Computed properties of SrIrIn (Pnma)

SrIrIn was built from SrPtIn (Pnma) by replacing Pt by Ir.

r2SCAN: meta-GGA DFT (our DFT code), gave the structure
HSE06: hybrid DFT (our DFT code), at the r2SCAN geometry
PBEsol: plane-wave DFT (our DFT code), relaxed for itself
HSEsol+SOC: hybrid DFT (our DFT code), at the r2SCAN geometry

Computing times, on virtual CPUs of a shared AMD EPYC server
Method | k-points | One run
r2SCAN (our DFT code) | 4×7×4 | 96 s on 1 CPU
r2SCAN (VASP) | 4×7×4 | not given
PBEsol (our DFT code) | 4×7×4 | 63 s on 1 CPU
TM (VASP) | 4×7×4 | not given
r2SCAN+rVV10 (our DFT code) | 4×7×4 | 35 s on 2 CPUs
HSE06 (our DFT code) | 4×7×4 | 60 s on 8 CPUs
HSEsol+SOC (our DFT code) | 4×7×4 | 3.6 min on 16 CPUs
One run is the wall time to compute the 12-atom cell from scratch, at fixed geometry with those k-points, plus any analysis of its bands, orbitals and charges, which differs between methods.

HSE06 tends to make a metal's bands too wide and its moments too large, so a GGA is often nearer to measurement. HSEsol+SOC tends to make a metal's bands too wide and its moments too large, so a GGA is often nearer to measurement. HSEsol is HSE06's screened hybrid on PBEsol in place of PBE. The density of states is a broadened average over interpolated bands, and can be 20% or more from the value at the Fermi level itself.

The crystal is orthorhombic (Pnma). Its primitive cell in POSCAR format:
SrIrIn
1.0
7.6195 0 0
0 4.4962 0
0 0 8.3266
Sr In Ir
4 4 4
Direct
0.5214 0.25 0.6781
0.4786 0.75 0.3219
0.9786 0.75 0.1781
0.0214 0.25 0.8219
0.6516 0.25 0.0706
0.3484 0.75 0.9294
0.8484 0.75 0.5706
0.1516 0.25 0.4294
0.7888 0.25 0.3835
0.2112 0.75 0.6165
0.7112 0.75 0.8835
0.2888 0.25 0.1165

Property | Method and value
Formation energy (eV/atom) | r2SCAN gives −0.452, PBEsol gives −0.335
Volume per atom (Å³) | r2SCAN gives 23.77, PBEsol gives 23.12
Bulk modulus (GPa) | PBEsol gives 81
Density of states within 0.4 eV of E_F (states/eV per atom) | r2SCAN gives 0.45, HSE06 gives 0.38, PBEsol gives 0.46, HSEsol+SOC gives 0.41
Highest phonon at Γ (cm⁻¹) | PBEsol gives 161

It has no band gap in r2SCAN. It has none in HSE06 or HSEsol+SOC either.

At 0 K, PBEsol finds no imaginary vibration at the zone centre.